Crystal record: Pb2Hg3S4Se (Imm2)

Pb2Hg3S4Se was modelled from Pb2Zn3S4Se (Imm2; itself made from Zn5S4Se by substitution) by replacing Zn by Hg.

PBEsol: plane-wave DFT (VASP), gave the structure
PET-OMat-S: machine-learned potential, relaxed for itself

Computing times, on virtual CPUs of a shared server
Method | k-points | One run
PBEsol (VASP) | 6×6×6 | 4.9 min on 2 CPUs
LAK (VASP) | 6×6×6 | 11 min on 16 CPUs
PET-OMat-S | n/a | under 1 s on 1 CPU
One run is the wall time to compute the 10-atom cell from scratch, at fixed geometry with those k-points, plus any analysis of its bands, orbitals and charges, which differs between methods.

A machine-learned potential finds that this structure, once disturbed, distorts and gains at least 13 meV per atom. Spin-orbit coupling is left out of the properties listed below, though the crystal holds Hg and Pb. The formation energy's elemental references include the S8 molecule.

The crystal is orthorhombic (Imm2). Its primitive cell in JSON:
{"lattice_angstrom": [[0.0, -4.3287, 0.0], [-4.2833, 0.0, 0.0], [2.1417, -2.1643, -15.9308]], "species": ["S", "S", "S", "S", "Hg", "Hg", "Hg", "Se", "Pb", "Pb"], "fractional": [[0.1471, 0.3529, 0.7058], [0.5335, 0.9665, 0.933], [0.946, 0.554, 0.108], [0.3585, 0.1415, 0.283], [0.3143, 0.6857, 0.3714], [0.4894, 0.5106, 0.0212], [0.9019, 0.0981, 0.1962], [0.7656, 0.7344, 0.4688], [0.7039, 0.2961, 0.5922], [0.0898, 0.9102, 0.8205]]}

At 0 K, PET-OMat-S finds it unstable, with imaginary vibration at the zone centre (down to 30i cm⁻¹).

Band gap (eV): PBEsol gives 0.53
Formation energy (eV/atom): PBEsol gives −0.203, PET-OMat-S gives −0.218
Volume per atom (Å³): PBEsol gives 29.54, PET-OMat-S gives 31.21
Harmonic-mean electron mass (m_e): PBEsol gives 0.337

In PBEsol the gap is direct. LAK in the program VASP disagrees on the band gap, giving 0.85 eV. Local-orbital PBE in the program SIESTA disagrees on the formation energy, giving −0.355 eV/atom.